Relaxed structures: Cs2NpBr6

In Cs2NpBr6, one Cs atom in 8 was replaced by K or Ba. All runs used one cell of 36 atoms, in which the atoms and the lattice relaxed.

Cs2NpBr6 (Fm-3m), spin-polarized, relaxed in PBEsol (our DFT code):
{"group": "Fm-3m", "cell": {"a": 10.961}, "sites": [["Br", "24e", 0, 0, 0.2494], ["Cs", "8c", 0.25, 0.25, 0.25], ["Np", "4a", 0, 0, 0]]}

Cs2NpBr6 (Fm-3m), spin-polarized, relaxed in r2SCAN (VASP):
{"group": "Fm-3m", "cell": {"a": 11.174}, "sites": [["Br", "24e", 0, 0, 0.2472], ["Cs", "8c", 0.25, 0.25, 0.25], ["Np", "4a", 0, 0, 0]]}

K substituting for Cs in Cs2NpBr6 (Fm-3m), 1 in 8, spin-polarized, relaxed in PBEsol (our DFT code):
{"group": "P-43m", "cell": {"a": 10.945}, "sites": [["Br", "12i", 0.0012, 0.2466, 0.7534], ["Br", "12i", 0.2499, 0.2499, 0.4988], ["Cs", "1b", 0.5, 0.5, 0.5], ["Cs", "3c", 0, 0.5, 0.5], ["Cs", "3d", 0, 0, 0.5], ["K", "1a", 0, 0, 0], ["Np", "4e", 0.2485, 0.2485, 0.2485]]}
